Relaxed structures: WMoN2

In WMoN2, one N atom in 16 (site 3 of 4) was replaced by S or Cl. All runs used one cell of 32 atoms, in which the atoms and the lattice relaxed.

WMoN2 (P3m1), relaxed in PBEsol:
{"group": "P3m1", "cell": {"a": 2.832, "c": 11.4}, "sites": [["Mo", "1a", 0, 0, 0.0021], ["Mo", "1a", 0, 0, 0.2487], ["N", "1b", "1/3", "2/3", 0.6308], ["N", "1b", "1/3", "2/3", 0.8694], ["N", "1c", "2/3", "1/3", 0.1281], ["N", "1c", "2/3", "1/3", 0.3715], ["W", "1a", 0, 0, 0.4982], ["W", "1a", 0, 0, 0.7512]]}

S substituting for N (site 3 of 4) in WMoN2 (P3m1), 1 in 16, relaxed in PBEsol:
{"group": "P3m1", "cell": {"a": 5.715, "c": 11.503}, "sites": [["Mo", "1c", "2/3", "1/3", 0.7515], ["Mo", "1c", "2/3", "1/3", 0.9997], ["Mo", "3d", 0.1731, 0.3461, 0.7449], ["Mo", "3d", 0.178, 0.356, 0.004], ["N", "1a", 0, 0, 0.6254], ["N", "1b", "1/3", "2/3", 0.1393], ["N", "1b", "1/3", "2/3", 0.37], ["N", "3d", 0.0036, 0.5018, 0.8701], ["N", "3d", 0.3328, 0.1664, 0.3687], ["N", "3d", 0.3355, 0.1678, 0.1325], ["N", "3d", 0.502, 0.004, 0.6226], ["S", "1a", 0, 0, 0.8796], ["W", "1c", "2/3", "1/3", 0.2502], ["W", "1c", "2/3", "1/3", 0.5006], ["W", "3d", 0.166, 0.332, 0.2509], ["W", "3d", 0.1661, 0.3322, 0.5009]]}

Cl substituting for N (site 3 of 4) in WMoN2 (P3m1), 1 in 16, relaxed in PBEsol:
{"group": "P3m1", "cell": {"a": 5.71, "c": 11.541}, "sites": [["Cl", "1a", 0, 0, 0.8817], ["Mo", "1c", "2/3", "1/3", 0.7514], ["Mo", "1c", "2/3", "1/3", 0.9993], ["Mo", "3d", 0.175, 0.3499, 0.7436], ["Mo", "3d", 0.1786, 0.3572, 0.0066], ["N", "1a", 0, 0, 0.6269], ["N", "1b", "1/3", "2/3", 0.1381], ["N", "1b", "1/3", "2/3", 0.371], ["N", "3d", 0.0029, 0.5015, 0.8702], ["N", "3d", 0.3327, 0.1664, 0.3684], ["N", "3d", 0.3351, 0.1675, 0.1328], ["N", "3d", 0.5016, 0.0032, 0.6201], ["W", "1c", "2/3", "1/3", 0.2501], ["W", "1c", "2/3", "1/3", 0.5005], ["W", "3d", 0.1646, 0.3293, 0.5005], ["W", "3d", 0.1656, 0.3313, 0.2513]]}
